Relaxed structures: Cu3SbS4

In Cu3SbS4, every Cu atom was replaced by Li, Na or Hg. Each began in the structure of Cu3SbS4, and the atoms and the lattice relaxed within its symmetry.

Li3SbS4 (P-43m), relaxed in r2SCAN (our DFT code):
{"group": "P-43m", "cell": {"a": 5.575}, "sites": [["Li", "3c", 0, 0.5, 0.5], ["S", "4e", 0.2438, 0.2438, 0.2438], ["Sb", "1a", 0, 0, 0]]}

Li3SbS4 (P-43m), relaxed in PBEsol (our DFT code):
{"group": "P-43m", "cell": {"a": 5.538}, "sites": [["Li", "3c", 0, 0.5, 0.5], ["S", "4e", 0.2459, 0.2459, 0.2459], ["Sb", "1a", 0, 0, 0]]}

Li3SbS4 (P-43m), relaxed in HSE06 (our DFT code):
{"group": "P-43m", "cell": {"a": 5.575}, "sites": [["Li", "3c", 0, 0.5, 0.5], ["S", "4e", 0.243, 0.243, 0.243], ["Sb", "1a", 0, 0, 0]]}

Li3SbS4 (P-43m), relaxed in optB88-vdW (CP2K):
{"group": "P-43m", "cell": {"a": 5.59}, "sites": [["Li", "3c", 0, 0.5, 0.5], ["S", "4e", 0.2489, 0.2489, 0.2489], ["Sb", "1a", 0, 0, 0]]}

Na3SbS4 (P-43m), relaxed in PBEsol (our DFT code):
{"group": "P-43m", "cell": {"a": 6.109}, "sites": [["Na", "3c", 0, 0.5, 0.5], ["S", "4e", 0.2219, 0.2219, 0.2219], ["Sb", "1a", 0, 0, 0]]}

Na3SbS4 (P-43m), relaxed in HSE06 (our DFT code):
{"group": "P-43m", "cell": {"a": 6.135}, "sites": [["Na", "3c", 0, 0.5, 0.5], ["S", "4e", 0.2201, 0.2201, 0.2201], ["Sb", "1a", 0, 0, 0]]}

Na3SbS4 (P-43m), relaxed in optB88-vdW (CP2K):
{"group": "P-43m", "cell": {"a": 6.163}, "sites": [["Na", "3c", 0, 0.5, 0.5], ["S", "4e", 0.2246, 0.2246, 0.2246], ["Sb", "1a", 0, 0, 0]]}

Hg3SbS4 (P-43m), unstable to distortion according to a learned potential, relaxed in PBEsol (our DFT code):
{"group": "P-43m", "cell": {"a": 6.032}, "sites": [["Hg", "3c", 0, 0.5, 0.5], ["S", "4e", 0.2551, 0.2551, 0.2551], ["Sb", "1a", 0, 0, 0]]}

Hg3SbS4 (P-43m), unstable to distortion according to a learned potential, relaxed in HSE06 (our DFT code):
{"group": "P-43m", "cell": {"a": 6.09}, "sites": [["Hg", "3c", 0, 0.5, 0.5], ["S", "4e", 0.2536, 0.2536, 0.2536], ["Sb", "1a", 0, 0, 0]]}

Hg3SbS4 (P-43m), unstable to distortion according to a learned potential, relaxed in optB88-vdW (CP2K):
{"group": "P-43m", "cell": {"a": 6.191}, "sites": [["Hg", "3c", 0, 0.5, 0.5], ["S", "4e", 0.2531, 0.2531, 0.2531], ["Sb", "1a", 0, 0, 0]]}
